Relaxed structures: Au2GeSb

Films of Au2GeSb were cut with (001) or (100) faces. Each has the bulk's composition, and bare surfaces. Indices refer to the conventional cell of the ordered crystal (Pmmn). On the hexagonal axes of the simpler crystal in which Ge and Sb aren't told apart, (001) is of the type {10-10} and (100) is of the type {11-20}. The in-plane lattice was held at the bulk's, and all atoms relaxed.

Au2GeSb (Pmmn), relaxed in PBEsol:
{"group": "Pmmn", "origin": 2, "cell": {"a": 4.17, "b": 5.503, "c": 7.398}, "sites": [["Au", "4e", 0.25, 0.5019, 0.7715], ["Ge", "2a", 0.25, 0.25, 0.0816], ["Sb", "2b", 0.25, 0.75, 0.4179]]}

The (001) surface of Au2GeSb (Pmmn), 14.8 Å film, relaxed in r2SCAN:
16
Lattice="4.2061 0 0 0 5.5601 0 0 0 26.5814" pbc="T T F"
Sb 0 2.78 6.703
Au 2.103 1.373 7.921
Au 2.103 4.187 7.921
Ge 0 0 8.798
Ge 2.103 2.78 10.291
Au 0 1.396 11.24
Au 0 4.164 11.24
Sb 2.103 0 12.564
Sb 0 2.78 14.018
Au 2.103 1.384 15.342
Au 2.103 4.176 15.342
Ge 0 0 16.29
Ge 2.103 2.78 17.784
Au 0 1.407 18.66
Au 0 4.153 18.66
Sb 2.103 0 19.878

The (001) surface of Au2GeSb (Pmmn), 14.8 Å film, relaxed in PBEsol:
16
Lattice="4.1697 0 0 0 5.5027 0 0 0 26.5814" pbc="T T F"
Sb 0 2.751 6.746
Au 2.085 1.358 7.965
Au 2.085 4.145 7.965
Ge 0 0 8.868
Ge 2.085 2.751 10.292
Au 0 1.378 11.26
Au 0 4.124 11.26
Sb 2.085 0 12.632
Sb 0 2.751 13.949
Au 2.085 1.373 15.321
Au 2.085 4.13 15.321
Ge 0 0 16.289
Ge 2.085 2.751 17.714
Au 0 1.394 18.616
Au 0 4.109 18.616
Sb 2.085 0 19.835

The (100) surface of Au2GeSb (Pmmn), 12.5 Å film, relaxed in r2SCAN:
24
Lattice="5.5601 0 0 0 7.4174 0 0 0 23.4243" pbc="T T F"
Sb 0 4.154 6.444
Ge 2.78 6.935 6.53
Au 1.368 1.676 6.765
Au 4.192 1.676 6.765
Au 1.396 5.69 8.463
Au 4.164 5.69 8.463
Sb 2.78 3.199 8.583
Ge 0 0.495 8.712
Sb 0 4.327 10.622
Ge 2.78 6.837 10.588
Au 1.378 1.716 10.729
Au 4.182 1.716 10.729
Au 1.402 5.702 12.695
Au 4.158 5.702 12.695
Ge 0 0.581 12.836
Sb 2.78 3.091 12.802
Ge 2.78 6.923 14.712
Sb 0 4.218 14.841
Au 1.384 1.727 14.961
Au 4.176 1.727 14.961
Au 1.412 5.741 16.659
Au 4.148 5.741 16.659
Ge 0 0.482 16.894
Sb 2.78 3.263 16.98

The (100) surface of Au2GeSb (Pmmn), 12.5 Å film, relaxed in PBEsol:
24
Lattice="5.5027 0 0 0 7.3985 0 0 0 23.4243" pbc="T T F"
Sb 0 4.125 6.492
Ge 2.751 6.899 6.554
Au 1.358 1.664 6.799
Au 4.145 1.664 6.799
Au 1.38 5.667 8.475
Au 4.123 5.667 8.475
Sb 2.751 3.175 8.638
Ge 0 0.496 8.751
Sb 0 4.295 10.614
Ge 2.751 6.812 10.578
Au 1.366 1.708 10.756
Au 4.136 1.708 10.756
Au 1.385 5.69 12.668
Au 4.118 5.69 12.668
Ge 0 0.587 12.846
Sb 2.751 3.103 12.81
Ge 2.751 6.903 14.673
Sb 0 4.223 14.787
Au 1.371 1.732 14.949
Au 4.132 1.732 14.949
Au 1.393 5.734 16.626
Au 4.109 5.734 16.626
Ge 0 0.5 16.87
Sb 2.751 3.274 16.933
